Crystal record: LaFe3CoB (P6/mmm)

The starting structure is that of CeCo4B (P6/mmm), with the Co on one of its sites replaced by Fe, and Ce replaced by La.

VASP relaxed the atoms and the lattice in PBE, with PBE PAW potentials (B, Fe_pv, Co, La), a 520 eV cutoff, Gaussian smearing of 0.1 eV and 6×6×4 k-points along the computed cell's own vectors. The spins are collinear and spin–orbit coupling is left out, so no moment has an orbital part. An atom's moment is the part within a sphere round it, so the atoms' moments needn't add up to the cell's. In a test, such moments on V to Ni lay typically 0.2 to 0.4 μB from measured ordered moments. In a test, a search of spin orders like the one below ended with antiparallel spins for three in four known antiferromagnets, and with parallel ones for seven in eight ferromagnets.

Computing times, on virtual CPUs of a shared server
Method | k-points | Work | Runs | Total CPU time
PBE (VASP) | 6×6×4 | 1 cell of 12 atoms, relaxed | 6 | 65 h
A total includes any relaxation, mostly from another method's geometry, and further runs for band edges, spin states, other properties or references, whose cells and meshes can differ.

The PBE formation energy is against the pure elements, each relaxed by the same method, and has no fitted corrections. In a test on known compounds, such values lay typically 0.05 eV per atom from measured enthalpies, and over 0.18 in one case of ten. It doesn't show whether the crystal is stable against other compounds.

Property | Method and value
Net spin moment of the 12-atom cell | PBE gives 13.52 μB
Formation energy | PBE gives −0.118 eV/atom
Volume | PBE gives 13.56 Å³ per atom

In PBE the state given has parallel spins, and no gap or one of under 0.1 eV. Its spins started with sizes of 3 μB on Fe and 2.5 μB on Co. The crystal was first relaxed from a start with parallel spins, and one other pattern of signs was then tried at that geometry. The first state is the one given. The other had antiparallel spins that cancel, and lay 36 meV per atom of Co or Fe above it. An order that wasn't tried may lie lower. The relaxation kept the symmetry of the atoms and their starting spins. Any distortions of under 0.02 Å were then averaged out.

The crystal is hexagonal, P6/mmm (No. 191), with a = 5.168 Å, c = 7.038 Å. These and the sites are of the conventional cell, and the computed one has 12 atoms.

Element | Site | Position | Spin moment in PBE (μB)
B | 2d | 1/3, 2/3, 1/2 | −0.13
Fe | 6i | 0, 1/2, 0.2888 | 1.95
Co | 2c | 1/3, 2/3, 0 | 1.57
La | 1b | 0, 0, 1/2 | −0.23
La | 1a | 0, 0, 0 | −0.21